Tetragonal Al2SiSe from first principles

The starting structure is a calculated one from the Alexandria database (agm002790325).

Method
We optimised the atoms and lattice with plane-wave r2SCAN in our DFT code, keeping the symmetry. We then ran the hybrid HSE06 (our DFT code) on the result. For comparison we relaxed it with PBEsol (our DFT code) and the machine-learned potential SevenNet-l3i5.

Computing times, on virtual CPUs of a shared AMD EPYC server
Method | k-points | One run
r2SCAN (our DFT code) | 6×6×6 | 47 s on 1 CPU
r2SCAN (VASP) | 6×6×6 | not given
PBEsol (our DFT code) | 6×6×6 | 27 s on 1 CPU
r2SCAN+D3(BJ) (VASP) | 6×6×6 | not given
MS-PBEl (VASP) | 6×6×6 | not given
HSE03 (our DFT code) | 3×3×3 | 45 s on 1 CPU
HSE06 (our DFT code) | 3×3×3 | 46 s on 1 CPU
SevenNet-l3i5 | n/a | under 1 s on 1 CPU
One run is the wall time to compute the 8-atom cell from scratch, at fixed geometry with those k-points, plus any analysis of its bands, orbitals and charges, which differs between methods. Semilocal runs correct the energies, forces and stresses of HSE03 (our DFT code) and HSE06 (our DFT code) for a coarse k-mesh, and a single run's time leaves them out.

The HSE06 k-mesh is coarse, which can put its gap about 0.1 eV off.

Structure
data_Al2SiSe
_symmetry_space_group_name_H-M 'I-42d'
_symmetry_Int_Tables_number 122
_cell_length_a 5.703
_cell_length_b 5.703
_cell_length_c 11.529
_cell_angle_alpha 90
_cell_angle_beta 90
_cell_angle_gamma 90
loop_
_atom_site_label
_atom_site_fract_x
_atom_site_fract_y
_atom_site_fract_z
Al1 0.25 0.2702 0.375
Si1 0 0 0
Se1 0 0 0.5

Al has 2 Se at 2.55 and 2 Si at 2.41 Å.

Properties
Property | r2SCAN | HSE06 | PBEsol | SevenNet-l3i5
Band gap (eV) | 1.46 | 1.78 | 1.07 | n/a
Formation energy (eV/atom) | −0.372 | n/a | −0.255 | −0.226
Volume per atom (Å³) | 23.43 | n/a | 23.30 | 24.10
Bulk modulus (GPa) | n/a | n/a | 63 | 60
Harmonic-mean electron mass (m_e) | 0.359 | 0.353 | 0.347 | n/a
Harmonic-mean hole mass (m_e) | 0.56 | 0.54 | 0.56 | n/a
Shear modulus (GPa) | n/a | n/a | 31 | 21
Debye temperature from elasticity (K) | n/a | n/a | 384 | 318
Highest TO phonon at Γ (cm⁻¹) | n/a | n/a | 466 | 422

In r2SCAN the gap is indirect.

Stability
At 0 K, PBEsol finds no imaginary vibration at the zone centre.